Relaxed structures: Zn2SSe

In Zn2SSe, one Se atom in 7 was replaced by P, As or Bi. All runs used one cell of 28 atoms, in which the atoms and the lattice relaxed.

P substituting for Se in Zn2SSe (R3m), 1 in 7, relaxed in PBEsol (GPAW):
{"group": "R3", "cell": {"a": 10.199, "c": 19.127}, "sites": [["P", "3a", 0, 0, 0.4799], ["S", "3a", 0, 0, 0.9827], ["S", "9b", 0.0476, 0.8091, 0.6489], ["S", "9b", 0.1433, 0.4296, 0.9818], ["Se", "9b", 0.0489, 0.8087, 0.1477], ["Se", "9b", 0.1443, 0.4267, 0.4812], ["Zn", "3a", 0, 0, 0.36], ["Zn", "3a", 0, 0, 0.8621], ["Zn", "9b", 0.0442, 0.8201, 0.5275], ["Zn", "9b", 0.0493, 0.8096, 0.0199], ["Zn", "9b", 0.1425, 0.4284, 0.3533], ["Zn", "9b", 0.1428, 0.4275, 0.8614]]}

As substituting for Se in Zn2SSe (R3m), 1 in 7, relaxed in PBEsol (GPAW):
{"group": "R3", "cell": {"a": 10.225, "c": 19.191}, "sites": [["As", "3a", 0, 0, 0.4792], ["S", "3a", 0, 0, 0.9826], ["S", "9b", 0.048, 0.8085, 0.65], ["S", "9b", 0.1422, 0.4283, 0.981], ["Se", "9b", 0.0486, 0.8094, 0.1478], ["Se", "9b", 0.1447, 0.4277, 0.481], ["Zn", "3a", 0, 0, 0.3555], ["Zn", "3a", 0, 0, 0.8622], ["Zn", "9b", 0.0458, 0.8144, 0.5293], ["Zn", "9b", 0.0499, 0.8105, 0.0203], ["Zn", "9b", 0.142, 0.4269, 0.8608], ["Zn", "9b", 0.1426, 0.4281, 0.3532]]}

Bi substituting for Se in Zn2SSe (R3m), 1 in 7, spin-polarized, relaxed in PBEsol (GPAW):
{"group": "R3", "cell": {"a": 10.303, "c": 19.363}, "sites": [["Bi", "3a", 0, 0, 0.5219], ["S", "3a", 0, 0, 0.0174], ["S", "9b", 0.0478, 0.2419, 0.6879], ["S", "9b", 0.1402, 0.7158, 0.014], ["Se", "9b", 0.0487, 0.2363, 0.1864], ["Se", "9b", 0.1437, 0.7129, 0.5184], ["Zn", "3a", 0, 0, 0.1378], ["Zn", "3a", 0, 0, 0.6553], ["Zn", "9b", 0.0465, 0.241, 0.8073], ["Zn", "9b", 0.0492, 0.2395, 0.3137], ["Zn", "9b", 0.1324, 0.7166, 0.1329], ["Zn", "9b", 0.1462, 0.7183, 0.6452]]}
